Relaxed structures: TaSn2S2Se4

One point defect at a time was put into TaSn2S2Se4: Se-on-S antisite (next to 3 Sn); Ta vacancy. The perfect cell has 36 atoms. Its lattice was held, and the atoms relaxed.

A neutral Se-on-S antisite (next to 3 Sn) in TaSn2S2Se4 (P3m1), 36-atom cell, relaxed in r2SCAN+D3(BJ):
{"group": "P3m1", "cell": {"a": 7.335, "c": 18.418}, "sites": [["S", "1b", "1/3", "2/3", 0.4126], ["S", "3d", 0.0005, 0.5003, 0.9206], ["S", "3d", 0.3333, 0.1666, 0.4131], ["Se", "1a", 0, 0, 0.2535], ["Se", "1a", 0, 0, 0.5746], ["Se", "1a", 0, 0, 0.9121], ["Se", "1b", "1/3", "2/3", 0.0886], ["Se", "1b", "1/3", "2/3", 0.7509], ["Se", "3d", 0.0008, 0.5004, 0.5742], ["Se", "3d", 0.3335, 0.1668, 0.0882], ["Se", "3d", 0.3346, 0.1673, 0.7505], ["Se", "3d", 0.5001, 0.0002, 0.2538], ["Sn", "1c", "2/3", "1/3", 0.6617], ["Sn", "1c", "2/3", "1/3", 0.9999], ["Sn", "3d", 0.1667, 0.3335, 0.6627], ["Sn", "3d", 0.1674, 0.3348, 0.0003], ["Ta", "1c", "2/3", "1/3", 0.339], ["Ta", "3d", 0.1663, 0.3326, 0.3391]]}

A neutral Se-on-S antisite (next to 3 Sn) in TaSn2S2Se4 (P3m1), 36-atom cell, relaxed in rVV10:
{"group": "P3m1", "cell": {"a": 7.487, "c": 18.267}, "sites": [["S", "1b", "1/3", "2/3", 0.4137], ["S", "3d", 0.0004, 0.5002, 0.9174], ["S", "3d", 0.3333, 0.1666, 0.4137], ["Se", "1a", 0, 0, 0.2518], ["Se", "1a", 0, 0, 0.5727], ["Se", "1a", 0, 0, 0.9082], ["Se", "1b", "1/3", "2/3", 0.0908], ["Se", "1b", "1/3", "2/3", 0.7551], ["Se", "3d", 0.0017, 0.5009, 0.572], ["Se", "3d", 0.3337, 0.1669, 0.0906], ["Se", "3d", 0.336, 0.168, 0.7544], ["Se", "3d", 0.5001, 0.0001, 0.2518], ["Sn", "1c", "2/3", "1/3", 0.6617], ["Sn", "1c", "2/3", "1/3", 0.9991], ["Sn", "3d", 0.1667, 0.3334, 0.6639], ["Sn", "3d", 0.1674, 0.3348, 0.9995], ["Ta", "1c", "2/3", "1/3", 0.3393], ["Ta", "3d", 0.1668, 0.3335, 0.3391]]}

A neutral Ta vacancy in TaSn2S2Se4 (P3m1), 36-atom cell, relaxed in r2SCAN+D3(BJ):
{"group": "P3m1", "cell": {"a": 7.335, "c": 18.418}, "sites": [["S", "1a", 0, 0, 0.4135], ["S", "1c", "2/3", "1/3", 0.9192], ["S", "3d", 0.1668, 0.3335, 0.9189], ["S", "3d", 0.5075, 0.0151, 0.4081], ["Se", "1a", 0, 0, 0.0868], ["Se", "1a", 0, 0, 0.7508], ["Se", "1c", "2/3", "1/3", 0.2522], ["Se", "1c", "2/3", "1/3", 0.5745], ["Se", "3d", 0.0005, 0.5003, 0.0867], ["Se", "3d", 0.157, 0.314, 0.2573], ["Se", "3d", 0.167, 0.3339, 0.5746], ["Se", "3d", 0.5, 0, 0.751], ["Sn", "1b", "1/3", "2/3", 0.6631], ["Sn", "1b", "1/3", "2/3", 0.9986], ["Sn", "3d", 0.3331, 0.1665, 0.9988], ["Sn", "3d", 0.3336, 0.1668, 0.6628], ["Ta", "3d", 0.3382, 0.1691, 0.3425]]}

A neutral Ta vacancy in TaSn2S2Se4 (P3m1), 36-atom cell, relaxed in rVV10:
{"group": "P3m1", "cell": {"a": 7.487, "c": 18.267}, "sites": [["S", "1b", "1/3", "2/3", 0.917], ["S", "1c", "2/3", "1/3", 0.413], ["S", "3d", 0.1753, 0.3507, 0.4083], ["S", "3d", 0.3335, 0.1668, 0.9164], ["Se", "1b", "1/3", "2/3", 0.249], ["Se", "1b", "1/3", "2/3", 0.5719], ["Se", "1c", "2/3", "1/3", 0.0907], ["Se", "1c", "2/3", "1/3", 0.7545], ["Se", "3d", 0.166, 0.332, 0.0898], ["Se", "3d", 0.1668, 0.3335, 0.7549], ["Se", "3d", 0.3323, 0.1661, 0.5721], ["Se", "3d", 0.3512, 0.1756, 0.2549], ["Sn", "1a", 0, 0, 0.664], ["Sn", "1a", 0, 0, 0.9983], ["Sn", "3d", 0.0003, 0.5002, 0.6634], ["Sn", "3d", 0.5002, 0.0004, 0.9992], ["Ta", "3d", 0.0051, 0.5026, 0.3419]]}
